Relaxed structures: SiO2

Superlattices of SiO2 and GeO2 were built with (001) interfaces. Each has n planes of Si and then n of Ge, and n was varied. Each stands free: its atoms and lattice relaxed, so the two kinds of layer share one in-plane lattice. The two pure crystals are given unstrained, in the same structure.

SiGeO4 (I-4), 1 + 1 superlattice, relaxed in HSE06 (VASP) (doubtful: two programs disagree under PBEsol):
{"group": "I-4", "cell": {"a": 5.042, "c": 7.471}, "sites": [["Ge", "2d", 0, 0.5, 0.75], ["O", "8g", 0.1152, 0.7598, 0.8793], ["Si", "2a", 0, 0, 0]]}

SiGeO4 (P2221), 2 + 2 superlattice, relaxed in HSE06 (VASP):
{"group": "P222_1", "cell": {"a": 5.045, "b": 7.53, "c": 5.006}, "sites": [["Ge", "2d", 0.5, 0.1326, 0.25], ["O", "2a", 0.3703, 0, 0], ["O", "2b", 0.1018, 0.5, 0], ["O", "4e", 0.2419, 0.2628, 0.3638], ["Si", "2c", 0, 0.3819, 0.25]]}

SiGeO4 (P2221), 2 + 2 superlattice, relaxed in PBEsol (VASP):
{"group": "P222_1", "cell": {"a": 4.992, "b": 7.516, "c": 4.953}, "sites": [["Ge", "2d", 0.5, 0.132, 0.25], ["O", "2a", 0.3539, 0, 0], ["O", "2b", 0.115, 0.5, 0], ["O", "4e", 0.2417, 0.2624, 0.3788], ["Si", "2c", 0, 0.3813, 0.25]]}

SiGeO4 (I-4), 3 + 3 superlattice, relaxed in HSE06 (VASP):
{"group": "I-4", "cell": {"a": 5.024, "c": 22.586}, "sites": [["Ge", "2a", 0, 0, 0], ["Ge", "4f", 0, 0.5, 0.5872], ["O", "8g", 0.0967, 0.2491, 0.2894], ["O", "8g", 0.1132, 0.2423, 0.6309], ["O", "8g", 0.1341, 0.249, 0.9562], ["Si", "2c", 0, 0.5, 0.25], ["Si", "4e", 0, 0, 0.3292]]}

SiGeO4 (I-4), 3 + 3 superlattice, relaxed in PBEsol (VASP):
{"group": "I-4", "cell": {"a": 4.979, "c": 22.54}, "sites": [["Ge", "2a", 0, 0, 0], ["Ge", "4f", 0, 0.5, 0.5867], ["O", "8g", 0.1091, 0.2491, 0.2896], ["O", "8g", 0.1273, 0.2422, 0.6305], ["O", "8g", 0.1497, 0.2489, 0.9564], ["Si", "2c", 0, 0.5, 0.25], ["Si", "4e", 0, 0, 0.3296]]}

SiGeO4 (I-4), 3 + 3 superlattice, relaxed in r2SCAN (VASP):
{"group": "I-4", "cell": {"a": 4.949, "c": 22.567}, "sites": [["Ge", "2a", 0, 0, 0], ["Ge", "4f", 0, 0.5, 0.5871], ["O", "8g", 0.1093, 0.249, 0.2894], ["O", "8g", 0.1269, 0.2417, 0.631], ["O", "8g", 0.149, 0.2488, 0.9562], ["Si", "2c", 0, 0.5, 0.25], ["Si", "4e", 0, 0, 0.3292]]}

SiGeO4 (P2221), 4 + 4 superlattice, relaxed in HSE06 (VASP):
{"group": "P222_1", "cell": {"a": 5.02, "b": 15.053, "c": 5.039}, "sites": [["Ge", "2c", 0, 0.1952, 0.75], ["Ge", "2d", 0.5, 0.0645, 0.75], ["O", "2a", 0.3614, 0, 0], ["O", "2b", 0.4101, 0.5, 0], ["O", "4e", 0.1119, 0.2608, 0.0076], ["O", "4e", 0.2491, 0.3807, 0.344], ["O", "4e", 0.2512, 0.1302, 0.6155], ["Si", "2c", 0, 0.3206, 0.25], ["Si", "2d", 0.5, 0.4401, 0.25]]}

SiGeO4 (P2221), 4 + 4 superlattice, relaxed in PBEsol (VASP):
{"group": "P222_1", "cell": {"a": 4.974, "b": 15.01, "c": 4.993}, "sites": [["Ge", "2c", 0, 0.194, 0.75], ["Ge", "2d", 0.5, 0.064, 0.75], ["O", "2a", 0.3457, 0, 0], ["O", "2b", 0.3972, 0.5, 0], ["O", "4e", 0.1265, 0.2597, 0.0077], ["O", "4e", 0.249, 0.3799, 0.3568], ["O", "4e", 0.2514, 0.1294, 0.5998], ["Si", "2c", 0, 0.3194, 0.25], ["Si", "2d", 0.5, 0.4397, 0.25]]}

SiGeO4 (P2221), 4 + 4 superlattice, relaxed in r2SCAN (VASP):
{"group": "P222_1", "cell": {"a": 4.948, "b": 15.022, "c": 4.968}, "sites": [["Ge", "2c", 0, 0.195, 0.75], ["Ge", "2d", 0.5, 0.0643, 0.75], ["O", "2a", 0.3467, 0, 0], ["O", "2b", 0.3972, 0.5, 0], ["O", "4e", 0.1258, 0.2607, 0.0082], ["O", "4e", 0.2489, 0.3806, 0.3567], ["O", "4e", 0.2514, 0.1301, 0.601], ["Si", "2c", 0, 0.3204, 0.25], ["Si", "2d", 0.5, 0.44, 0.25]]}
